Relaxed structures: TiTa2Ru3

Films of TiTa2Ru3 with (101) faces were cut to different thicknesses. Each has the bulk's composition, and bare surfaces. Indices refer to the conventional cell of the ordered crystal (P4/mmm). On the cubic axes of the simpler crystal in which Ti and Ta aren't told apart, (101) is of the type {310}. The in-plane lattice was held at the bulk's, and all atoms relaxed.

The (101) surface of TiTa2Ru3 (P4/mmm), 5.8 Å film, relaxed in PBEsol (VASP):
12
Lattice="10.1432 0 0 0 3.0516 0 0 0 17.9035" pbc="T T F"
Ru 1.284 0 6.604
Ta 6.622 1.526 6.799
Ti 9.661 1.526 7.405
Ru 4.87 0 7.71
Ta 2.663 1.526 8.102
Ru 7.753 0 8.544
Ru 0.567 0 9.359
Ta 5.657 1.526 9.801
Ru 3.45 0 10.194
Ti 8.802 1.526 10.499
Ta 1.698 1.526 11.105
Ru 7.036 0 11.299

The (101) surface of TiTa2Ru3 (P4/mmm), 8.7 Å film, relaxed in PBEsol (VASP):
18
Lattice="10.1432 0 0 0 3.0516 0 0 0 20.8108" pbc="T T F"
Ru 1.47 0 6.694
Ta 6.718 1.526 6.661
Ti 9.781 1.526 7.39
Ru 4.88 0 7.614
Ta 2.727 1.526 8.258
Ru 7.82 0 8.477
Ru 0.587 0 9.367
Ta 5.77 1.526 9.543
Ru 3.704 0 10.405
Ti 8.776 1.526 10.405
Ta 1.639 1.526 11.268
Ru 6.822 0 11.444
Ru 9.732 0 12.334
Ta 4.682 1.526 12.552
Ru 2.528 0 13.197
Ti 7.77 1.526 13.421
Ru 5.938 0 14.117
Ta 0.69 1.526 14.149

The (101) surface of TiTa2Ru3 (P4/mmm), 11.6 Å film, relaxed in PBEsol (VASP):
24
Lattice="10.1432 0 0 0 3.0516 0 0 0 23.7182" pbc="T T F"
Ru 1.488 0 6.709
Ta 6.727 1.526 6.669
Ti 9.81 1.526 7.405
Ru 4.836 0 7.569
Ta 2.732 1.526 8.272
Ru 7.877 0 8.462
Ru 0.659 0 9.417
Ta 5.815 1.526 9.453
Ru 3.678 0 10.372
Ti 8.832 1.526 10.38
Ru 6.857 0 11.425
Ta 1.688 1.526 11.359
Ru 9.783 0 12.293
Ta 4.81 1.526 12.359
Ru 2.82 0 13.347
Ti 7.809 1.526 13.338
Ru 5.838 0 14.301
Ta 0.682 1.526 14.265
Ru 8.763 0 15.257
Ta 3.765 1.526 15.446
Ru 1.661 0 16.15
Ti 6.831 1.526 16.313
Ru 5.01 0 17.01
Ta 9.914 1.526 17.049
